Relaxed structures: Hf2ZrNi4Sb4

One point defect at a time was put into Hf2ZrNi4Sb4: Ni vacancy; Sb-on-Hf antisite; Sb interstitial. The perfect cell has 33 atoms. Its lattice was held, and the atoms relaxed.

A neutral Ni vacancy in Hf2ZrNi4Sb4 (I-42m), 33-atom cell, relaxed in r2SCAN:
32
Lattice="-3.0266 3.0266 -5.9718 3.0266 -3.0266 -5.9718 -6.0532 -12.1063 0" pbc="T T T"
Sb -3.029 -6.053 -11.931
Ni -4.609 -7.512 -10.387
Ni -1.461 -4.601 -10.377
Sb -3.027 -9.092 -9.108
Sb -3.014 -3.026 -9.108
Hf -6.053 -9.081 -8.96
Hf 0.063 -2.946 -9.031
Hf -3.042 -6.057 -8.946
Sb -0.008 0.008 -8.795
Ni -4.468 -10.548 -7.521
Ni -1.575 -7.621 -7.516
Ni -4.485 -4.478 -7.516
Ni -1.558 -1.585 -7.521
Sb -3.023 -12.133 -5.991
Zr -3.028 -9.086 -5.969
Sb -6.032 -9 -5.987
Sb -3.026 -6.05 -5.959
Zr -3.021 -3.025 -5.969
Sb 0.027 -3.03 -5.991
Sb -3.106 -0.021 -5.987
Zr -2.942 2.942 -5.882
Ni -4.478 -7.618 -4.406
Ni -1.568 -4.47 -4.415
Ni 1.587 -1.587 -4.443
Hf -6.134 -9.143 -3.06
Sb 0.004 -0.004 -3.106
Hf -3.022 -6.038 -2.974
Hf 0.002 -3.027 -2.988
Sb -3.055 -9.075 -2.831
Sb -3.031 -2.998 -2.831
Ni -4.618 -10.643 -1.555
Ni -1.463 -1.435 -1.555

A neutral Ni vacancy in Hf2ZrNi4Sb4 (I-42m), 33-atom cell, relaxed in PBEsol:
32
Lattice="-3.0071 3.0071 -5.9328 3.0071 -3.0071 -5.9328 -6.0142 -12.0285 0" pbc="T T T"
Sb -3.009 -6.012 -11.853
Ni -4.579 -7.464 -10.325
Ni -1.45 -4.569 -10.314
Sb -3.009 -9.035 -9.053
Sb -2.994 -3.005 -9.053
Hf 0.065 -2.922 -8.974
Hf -6.016 -9.023 -8.902
Hf -3.021 -6.018 -8.888
Sb -0.008 0.008 -8.735
Ni -4.443 -10.481 -7.465
Ni -1.565 -7.571 -7.463
Ni -4.457 -4.45 -7.463
Ni -1.547 -1.571 -7.465
Sb -3.003 -12.056 -5.953
Sb 0.027 -3.012 -5.953
Sb -5.997 -8.954 -5.946
Zr -3.01 -9.027 -5.929
Sb -3.009 -6.012 -5.92
Zr -3.001 -3.005 -5.929
Sb -3.074 -0.017 -5.946
Zr -2.923 2.923 -5.841
Ni -4.453 -7.572 -4.381
Ni -1.557 -4.443 -4.392
Ni 1.575 -1.575 -4.418
Sb 0.001 -0.001 -3.102
Hf -6.099 -9.087 -3.041
Hf -3.004 -6 -2.956
Hf 0.002 -3.006 -2.969
Sb -3.036 -9.018 -2.805
Sb -3.01 -2.978 -2.805
Ni -4.59 -10.579 -1.54
Ni -1.449 -1.425 -1.54

A neutral Sb-on-Hf antisite in Hf2ZrNi4Sb4 (I-42m), 33-atom cell, relaxed in r2SCAN:
33
Lattice="-3.0266 3.0266 -5.9718 3.0266 -3.0266 -5.9718 -6.0532 -12.1063 0" pbc="T T T"
Sb -3.015 -6.036 -11.936
Ni -4.572 -7.492 -10.406
Ni -1.436 -4.585 -10.388
Sb -3.011 -9.017 -9.109
Sb -3.027 -3.027 -9.111
Hf -6.053 -9.08 -8.983
Hf -2.994 -6.024 -8.949
Hf 0.003 -3.02 -8.947
Sb -0.069 0.009 -8.806
Ni -4.466 -10.549 -7.557
Ni -1.563 -7.611 -7.5
Ni -4.467 -4.471 -7.506
Ni -1.586 -1.582 -7.506
Sb -6.053 -9.08 -6.043
Zr -3.018 -9.077 -5.976
Sb -3.04 -6.056 -5.965
Zr -3.027 -3.027 -5.958
Sb -0.012 -3.044 -5.965
Zr 3.018 -3.029 -5.976
Sb -3.013 0.003 -5.965
Sb -3.027 -12.106 -5.934
Ni -7.618 -10.517 -4.42
Ni -4.488 -7.643 -4.42
Ni -1.59 -4.495 -4.417
Ni 1.545 -1.588 -4.434
Sb -0.016 -0.063 -3.137
Sb -6.053 -9.08 -3.008
Hf -3.03 -6.06 -2.975
Hf -0.033 -3.056 -2.978
Sb -2.958 -9.089 -2.834
Sb -3.027 -3.027 -2.82
Ni -4.614 -10.637 -1.585
Ni -1.463 -1.468 -1.528

A neutral Sb-on-Hf antisite in Hf2ZrNi4Sb4 (I-42m), 33-atom cell, relaxed in PBEsol:
33
Lattice="-3.0071 3.0071 -5.9328 3.0071 -3.0071 -5.9328 -6.0142 -12.0285 0" pbc="T T T"
Sb -2.994 -5.995 -11.858
Ni -4.541 -7.445 -10.343
Ni -1.427 -4.554 -10.326
Sb -2.989 -8.96 -9.055
Sb -3.007 -3.007 -9.058
Hf -6.014 -9.021 -8.925
Hf -2.974 -5.985 -8.891
Hf 0.002 -3 -8.889
Sb -0.069 0.01 -8.742
Ni -4.44 -10.478 -7.5
Ni -4.439 -4.443 -7.452
Ni -1.575 -1.572 -7.452
Ni -1.552 -7.561 -7.446
Sb -6.014 -9.021 -6.001
Sb -3.007 -12.028 -5.895
Zr -2.998 -9.018 -5.937
Sb -3.022 -6.017 -5.926
Zr -3.007 -3.007 -5.919
Sb -0.013 -3.026 -5.925
Zr 2.998 -3.011 -5.937
Sb -2.992 0.003 -5.926
Ni -7.572 -10.452 -4.398
Ni -4.456 -7.591 -4.398
Ni -1.58 -4.467 -4.393
Ni 1.534 -1.577 -4.411
Sb -0.018 -0.062 -3.122
Sb -6.014 -9.021 -2.988
Hf -3.01 -6.021 -2.956
Hf -0.033 -3.036 -2.959
Sb -2.939 -9.031 -2.809
Sb -3.007 -3.007 -2.797
Ni -4.581 -10.572 -1.567
Ni -1.455 -1.461 -1.513

A neutral Sb interstitial in Hf2ZrNi4Sb4 (I-42m), 33-atom cell, relaxed in r2SCAN:
{"group": "Fmm2", "cell": {"a": 8.56, "b": 25.681, "c": 11.944}, "sites": [["Hf", "8b", 0.25, 0.25, 0.4133], ["Hf", "16e", 0.25, 0.0836, 0.418], ["Ni", "8c", 0, 0.0816, 0.7977], ["Ni", "8c", 0, 0.0845, 0.2934], ["Ni", "8c", 0, 0.2467, 0.2931], ["Ni", "8d", 0.2482, 0, 0.0457], ["Ni", "16e", 0.241, 0.1676, 0.0347], ["Sb", "4a", 0, 0, 0.1719], ["Sb", "4a", 0, 0, 0.4209], ["Sb", "4a", 0, 0, 0.9189], ["Sb", "8b", 0.25, 0.25, 0.1639], ["Sb", "8c", 0, 0.1672, 0.428], ["Sb", "8c", 0, 0.1674, 0.9026], ["Sb", "16e", 0.2353, 0.0892, 0.6675], ["Zr", "4a", 0, 0, 0.6689], ["Zr", "8c", 0, 0.1671, 0.1651]]}

A neutral Sb interstitial in Hf2ZrNi4Sb4 (I-42m), 33-atom cell, relaxed in PBEsol:
{"group": "Fmm2", "cell": {"a": 8.505, "b": 25.516, "c": 11.866}, "sites": [["Hf", "8b", 0.25, 0.25, 0.4131], ["Hf", "16e", 0.2498, 0.0835, 0.418], ["Ni", "8c", 0, 0.0816, 0.7974], ["Ni", "8c", 0, 0.0846, 0.2934], ["Ni", "8c", 0, 0.2467, 0.2925], ["Ni", "8d", 0.2487, 0, 0.046], ["Ni", "16e", 0.241, 0.1676, 0.0349], ["Sb", "4a", 0, 0, 0.1721], ["Sb", "4a", 0, 0, 0.4213], ["Sb", "4a", 0, 0, 0.9191], ["Sb", "8b", 0.25, 0.25, 0.1638], ["Sb", "8c", 0, 0.1671, 0.4284], ["Sb", "8c", 0, 0.1675, 0.902], ["Sb", "16e", 0.235, 0.0893, 0.6674], ["Zr", "4a", 0, 0, 0.6691], ["Zr", "8c", 0, 0.167, 0.1651]]}
